Relaxed structures: SrPtAuIn

In SrPtAuIn, every Sr atom was replaced by Ca, Ba or La. Each began in the structure of SrPtAuIn, and the atoms and the lattice relaxed within its symmetry.

SrPtAuIn (R3m), relaxed in AM05 (VASP):
{"group": "R3m", "cell": {"a": 4.652, "c": 15.455}, "sites": [["Au", "3a", 0, 0, 0.7957], ["In", "3a", 0, 0, 0.5152], ["Pt", "3a", 0, 0, 0.1996], ["Sr", "3a", 0, 0, 0.0005]]}

SrPtAuIn (R3m), relaxed in r2SCAN+SOC (our DFT code):
{"group": "R3m", "cell": {"a": 4.668, "c": 15.664}, "sites": [["Au", "3a", 0, 0, 0.7962], ["In", "3a", 0, 0, 0.5153], ["Pt", "3a", 0, 0, 0.199], ["Sr", "3a", 0, 0, 0.0006]]}

SrPtAuIn (R3m), relaxed in r2SCAN-L (VASP):
{"group": "R3m", "cell": {"a": 4.709, "c": 15.586}, "sites": [["Au", "3a", 0, 0, 0.2086], ["In", "3a", 0, 0, 0.4836], ["Pt", "3a", 0, 0, 0.7973], ["Sr", "3a", 0, 0, 0.9995]]}

CaPtAuIn (R3m), relaxed in PBEsol (our DFT code):
{"group": "R3m", "cell": {"a": 4.652, "c": 13.631}, "sites": [["Au", "3a", 0, 0, 0.2175], ["Ca", "3a", 0, 0, 0.9998], ["In", "3a", 0, 0, 0.4803], ["Pt", "3a", 0, 0, 0.7914]]}

CaPtAuIn (R3m), relaxed in AM05 (VASP):
{"group": "R3m", "cell": {"a": 4.648, "c": 13.723}, "sites": [["Au", "3a", 0, 0, 0.2161], ["Ca", "3a", 0, 0, 0.9998], ["In", "3a", 0, 0, 0.481], ["Pt", "3a", 0, 0, 0.792]]}

CaPtAuIn (R3m), relaxed in r2SCAN+SOC (our DFT code):
{"group": "R3m", "cell": {"a": 4.659, "c": 14.12}, "sites": [["Au", "3a", 0, 0, 0.2132], ["Ca", "3a", 0, 0, 0], ["In", "3a", 0, 0, 0.4799], ["Pt", "3a", 0, 0, 0.796]]}

BaPtAuIn (R3m), relaxed in PBEsol (our DFT code):
{"group": "R3m", "cell": {"a": 4.68, "c": 16.342}, "sites": [["Au", "3a", 0, 0, 0.7989], ["Ba", "3a", 0, 0, 0.0006], ["In", "3a", 0, 0, 0.5136], ["Pt", "3a", 0, 0, 0.1979]]}

BaPtAuIn (R3m), relaxed in AM05 (VASP):
{"group": "R3m", "cell": {"a": 4.684, "c": 16.396}, "sites": [["Au", "3a", 0, 0, 0.2002], ["Ba", "3a", 0, 0, 0.9994], ["In", "3a", 0, 0, 0.4865], ["Pt", "3a", 0, 0, 0.8029]]}

BaPtAuIn (R3m), relaxed in r2SCAN+SOC (our DFT code):
{"group": "R3m", "cell": {"a": 4.7, "c": 16.735}, "sites": [["Au", "3a", 0, 0, 0.1999], ["Ba", "3a", 0, 0, 0.9993], ["In", "3a", 0, 0, 0.4867], ["Pt", "3a", 0, 0, 0.803]]}

BaPtAuIn (R3m), relaxed in r2SCAN-L (VASP):
{"group": "R3m", "cell": {"a": 4.744, "c": 16.623}, "sites": [["Au", "3a", 0, 0, 0.7956], ["Ba", "3a", 0, 0, 0.0005], ["In", "3a", 0, 0, 0.5144], ["Pt", "3a", 0, 0, 0.2005]]}

LaPtAuIn (R3m), relaxed in PBEsol (our DFT code):
{"group": "R3m", "cell": {"a": 4.709, "c": 14.009}, "sites": [["Au", "3a", 0, 0, 0.2217], ["In", "3a", 0, 0, 0.4797], ["La", "3a", 0, 0, 0.9995], ["Pt", "3a", 0, 0, 0.7881]]}

LaPtAuIn (R3m), relaxed in AM05 (VASP):
{"group": "R3m", "cell": {"a": 4.708, "c": 13.989}, "sites": [["Au", "3a", 0, 0, 0.2213], ["In", "3a", 0, 0, 0.4799], ["La", "3a", 0, 0, 0.9995], ["Pt", "3a", 0, 0, 0.7883]]}

LaPtAuIn (R3m), relaxed in r2SCAN+SOC (our DFT code):
{"group": "R3m", "cell": {"a": 4.713, "c": 14.452}, "sites": [["Au", "3a", 0, 0, 0.7811], ["In", "3a", 0, 0, 0.5202], ["La", "3a", 0, 0, 0.0006], ["Pt", "3a", 0, 0, 0.2092]]}

LaPtAuIn (R3m), relaxed in r2SCAN-L (VASP):
{"group": "R3m", "cell": {"a": 4.781, "c": 14.226}, "sites": [["Au", "3a", 0, 0, 0.7757], ["In", "3a", 0, 0, 0.5219], ["La", "3a", 0, 0, 0.0006], ["Pt", "3a", 0, 0, 0.2128]]}

CaPtAuIn (R3m), held on the lattice of SrPtAuIn, relaxed in r2SCAN (our DFT code):
{"group": "R3m", "cell": {"a": 4.674, "c": 15.621}, "sites": [["Au", "3a", 0, 0, 0.2067], ["Ca", "3a", 0, 0, 0.999], ["In", "3a", 0, 0, 0.4802], ["Pt", "3a", 0, 0, 0.8031]]}

CaPtAuIn (R3m), held on the lattice of SrPtAuIn, relaxed in PBEsol (our DFT code):
{"group": "R3m", "cell": {"a": 4.651, "c": 15.354}, "sites": [["Au", "3a", 0, 0, 0.2058], ["Ca", "3a", 0, 0, 0.9992], ["In", "3a", 0, 0, 0.4804], ["Pt", "3a", 0, 0, 0.8035]]}

CaPtAuIn (R3m), held on the lattice of SrPtAuIn, relaxed in AM05 (VASP):
{"group": "R3m", "cell": {"a": 4.652, "c": 15.456}, "sites": [["Au", "3a", 0, 0, 0.2048], ["Ca", "3a", 0, 0, 0.9993], ["In", "3a", 0, 0, 0.481], ["Pt", "3a", 0, 0, 0.8039]]}

CaPtAuIn (R3m), held on the lattice of SrPtAuIn, relaxed in r2SCAN+SOC (our DFT code):
{"group": "R3m", "cell": {"a": 4.668, "c": 15.663}, "sites": [["Au", "3a", 0, 0, 0.2047], ["Ca", "3a", 0, 0, 0.9991], ["In", "3a", 0, 0, 0.4805], ["Pt", "3a", 0, 0, 0.8046]]}

CaPtAuIn (R3m), held on the lattice of SrPtAuIn, relaxed in r2SCAN-L (VASP):
{"group": "R3m", "cell": {"a": 4.709, "c": 15.586}, "sites": [["Au", "3a", 0, 0, 0.7886], ["Ca", "3a", 0, 0, 0.0012], ["In", "3a", 0, 0, 0.5219], ["Pt", "3a", 0, 0, 0.1994]]}
